Relaxed structures: Co2NiSi6

Films of Co2NiSi6 with (10-10) faces were cut to different thicknesses. Each has the bulk's composition, and bare surfaces. Indices refer to the conventional cell of the ordered crystal (P-3m1). On the cubic axes of the simpler crystal in which Co and Ni aren't told apart, (10-10) is of the type {211}. The in-plane lattice was held at the bulk's, and all atoms relaxed.

The (10-10) surface of Co2NiSi6 (P-3m1), 6.6 Å film, relaxed in PBE (VASP):
18
Lattice="3.7909 0 0 0 9.3493 0 0 0 18.4716" pbc="T T F"
Co 0 6.249 6.546
Si 0 3.962 6.561
Si 0 8.527 6.621
Si 1.895 2.441 7.483
Ni 1.895 0.095 7.584
Si 1.895 6.994 7.574
Si 0 0.824 8.719
Co 0 3.11 8.713
Si 0 5.447 8.672
Si 1.895 3.902 9.8
Co 1.895 6.24 9.758
Si 1.895 8.526 9.753
Si 0 2.355 10.898
Ni 0 9.254 10.888
Si 0 6.908 10.988
Si 1.895 0.823 11.85
Co 1.895 3.1 11.926
Si 1.895 5.387 11.911

The (10-10) surface of Co2NiSi6 (P-3m1), 9.8 Å film, relaxed in PBE (VASP):
27
Lattice="3.7909 0 0 0 9.3493 0 0 0 21.7546" pbc="T T F"
Si 0 3.981 6.545
Co 0 6.261 6.536
Si 0 8.541 6.599
Si 1.895 2.45 7.467
Ni 1.895 0.091 7.566
Si 1.895 6.992 7.572
Si 0 0.84 8.676
Co 0 3.133 8.691
Si 0 5.457 8.668
Si 1.895 8.549 9.732
Si 1.895 3.909 9.798
Co 1.895 6.261 9.769
Ni 0 0 10.877
Si 0 2.384 10.86
Si 0 6.966 10.895
Si 1.895 0.8 12.022
Co 1.895 3.088 11.986
Si 1.895 5.44 11.957
Si 0 3.893 13.087
Co 0 6.216 13.064
Si 0 8.509 13.078
Si 1.895 2.358 14.183
Ni 1.895 9.259 14.189
Si 1.895 6.899 14.287
Si 0 0.809 15.156
Co 0 3.089 15.218
Si 0 5.368 15.209

The (10-10) surface of Co2NiSi6 (P-3m1), 13.1 Å film, relaxed in PBE (VASP):
36
Lattice="3.7909 0 0 0 9.3493 0 0 0 25.0376" pbc="T T F"
Si 0 3.943 6.564
Co 0 6.229 6.558
Si 0 8.507 6.614
Si 1.895 2.432 7.491
Ni 1.895 0.068 7.586
Si 1.895 6.982 7.574
Si 0 0.834 8.667
Co 0 3.115 8.727
Si 0 5.433 8.681
Si 1.895 8.538 9.748
Si 1.895 3.908 9.796
Co 1.895 6.249 9.777
Si 0 2.376 10.89
Si 0 6.978 10.866
Ni 0 9.343 10.869
Si 1.895 0.823 11.977
Co 1.895 3.106 11.993
Si 1.895 5.43 11.964
Co 0 6.243 13.045
Si 0 3.919 13.073
Si 0 8.527 13.06
Si 1.895 6.973 14.147
Ni 1.895 0.007 14.168
Si 1.895 2.372 14.172
Si 0 5.441 15.242
Si 0 0.812 15.29
Co 0 3.1 15.261
Co 1.895 6.234 16.31
Si 1.895 3.916 16.357
Si 1.895 8.515 16.371
Si 0 2.367 17.464
Si 0 6.917 17.547
Ni 0 9.281 17.451
Si 1.895 0.843 18.424
Co 1.895 3.12 18.48
Si 1.895 5.406 18.474
